Relaxed structures: ScBa2BiO6

Biaxial strain was applied to ScBa2BiO6 in the (001) plane. Positive strain is tensile. The atoms and the rest of the lattice relaxed, so that the only stress is the imposed one.

ScBa2BiO6 (P4/mmm), unstable to distortion according to a learned potential, relaxed in PBEsol (VASP):
{"group": "P4/mmm", "cell": {"a": 4.21, "c": 8.384}, "sites": [["Ba", "2g", 0, 0, 0.2723], ["Bi", "1c", 0.5, 0.5, 0], ["O", "2e", 0, 0.5, 0.5], ["O", "2f", 0, 0.5, 0], ["O", "2h", 0.5, 0.5, 0.2466], ["Sc", "1d", 0.5, 0.5, 0.5]]}

ScBa2BiO6 (P4/mmm), +1.5% biaxial strain in the (001) plane, relaxed in PBEsol (VASP):
{"group": "P4/mmm", "cell": {"a": 4.273, "c": 8.319}, "sites": [["Ba", "2g", 0, 0, 0.2721], ["Bi", "1c", 0.5, 0.5, 0], ["O", "2e", 0, 0.5, 0.5], ["O", "2f", 0, 0.5, 0], ["O", "2h", 0.5, 0.5, 0.2473], ["Sc", "1d", 0.5, 0.5, 0.5]]}

ScBa2BiO6 (P4/mmm), +3% biaxial strain in the (001) plane, relaxed in PBEsol (VASP):
{"group": "P4/mmm", "cell": {"a": 4.337, "c": 8.26}, "sites": [["Ba", "2g", 0, 0, 0.2719], ["Bi", "1c", 0.5, 0.5, 0], ["O", "2e", 0, 0.5, 0.5], ["O", "2f", 0, 0.5, 0], ["O", "2h", 0.5, 0.5, 0.2479], ["Sc", "1d", 0.5, 0.5, 0.5]]}

ScBa2BiO6 (P4/mmm), +4.5% biaxial strain in the (001) plane, relaxed in PBEsol (VASP):
{"group": "P4/mmm", "cell": {"a": 4.4, "c": 8.211}, "sites": [["Ba", "2g", 0, 0, 0.2714], ["Bi", "1c", 0.5, 0.5, 0], ["O", "2e", 0, 0.5, 0.5], ["O", "2f", 0, 0.5, 0], ["O", "2h", 0.5, 0.5, 0.2487], ["Sc", "1d", 0.5, 0.5, 0.5]]}

ScBa2BiO6 (P4/mmm), +4.5% biaxial strain in the (001) plane, other dimensions held, relaxed in PBEsol (VASP):
{"group": "P4/mmm", "cell": {"a": 4.4, "c": 8.384}, "sites": [["Ba", "2g", 0, 0, 0.271], ["Bi", "1c", 0.5, 0.5, 0], ["O", "2e", 0, 0.5, 0.5], ["O", "2f", 0, 0.5, 0], ["O", "2h", 0.5, 0.5, 0.2485], ["Sc", "1d", 0.5, 0.5, 0.5]]}
